Crystal record: Na2VNO6 (R32)

Na2VNO6 was modelled from Na2NbNO6 (R32; itself made from LiNO3 by substitution) by replacing Nb by V.

How was it computed?
The geometry is from PBEsol (VASP, 520 eV cutoff) under symmetry constraints. Values from the machine-learned potential PET-MAD-S 1.6 follow a separate relaxation.

Computing times, on virtual CPUs of a shared server
Method | k-points | One run
PBEsol (VASP) | 6×6×6 | 4.5 min on 1 CPU
PET-MAD-S 1.6 | n/a | under 1 s on 1 CPU
One run is the wall time to compute the 10-atom cell from scratch, at fixed geometry with those k-points, plus any analysis of its bands, orbitals and charges, which differs between methods.

A machine-learned potential finds that this structure, once disturbed, distorts and gains at least 131 meV per atom.

Where are the atoms?
The crystal is trigonal (R32). Its primitive cell in extended XYZ format, in Å:
10
Lattice="2.715 1.5675 5.3697 -2.715 1.5675 5.3697 0 -3.135 5.3697" pbc="T T T"
N 0 0 8.055
O -1.061 1.568 5.37
O -0.827 -1.703 5.37
O 1.888 0.136 5.37
O -1.265 0 8.055
O 0.632 -1.095 8.055
O 0.632 1.095 8.055
Na 0 0 12.046
Na 0 0 4.063
V 0 0 0

Na has 6 O at 2.30 to 2.54 Å; V has 3 O at 1.65 Å; N has 3 O at 1.26 Å.

What does the calculation predict?
Band gap (eV): PBEsol gives 2.00
Formation energy (eV/atom): PBEsol gives −1.441
Volume per atom (Å³): PBEsol gives 13.71, PET-MAD-S 1.6 gives 13.43

In PBEsol the gap is indirect; the valence edge is mainly O p; the conduction edge is mainly V d.

What is known of its stability?
At 0 K, PET-MAD-S 1.6 finds it unstable against strain.